Relaxed structures: NbSiC2

In NbSiC2, every Nb atom was replaced by Mo or Ta. Each began in the structure of NbSiC2, and the atoms and the lattice relaxed within its symmetry.

NbSiC2 (P-4m2), relaxed in optB88-vdW (CP2K):
{"group": "P-4m2", "cell": {"a": 3.213, "c": 4.874}, "sites": [["C", "2g", 0, 0.5, 0.2201], ["Nb", "1c", 0.5, 0.5, 0.5], ["Si", "1a", 0, 0, 0]]}

MoSiC2 (P-4m2), relaxed in PBE (Quantum ESPRESSO):
{"group": "P-4m2", "cell": {"a": 3.14, "c": 4.805}, "sites": [["C", "2g", 0, 0.5, 0.228], ["Mo", "1c", 0.5, 0.5, 0.5], ["Si", "1a", 0, 0, 0]]}

TaSiC2 (P-4m2), relaxed in optB88-vdW (CP2K):
{"group": "P-4m2", "cell": {"a": 3.225, "c": 4.801}, "sites": [["C", "2g", 0, 0.5, 0.2245], ["Si", "1a", 0, 0, 0], ["Ta", "1c", 0.5, 0.5, 0.5]]}
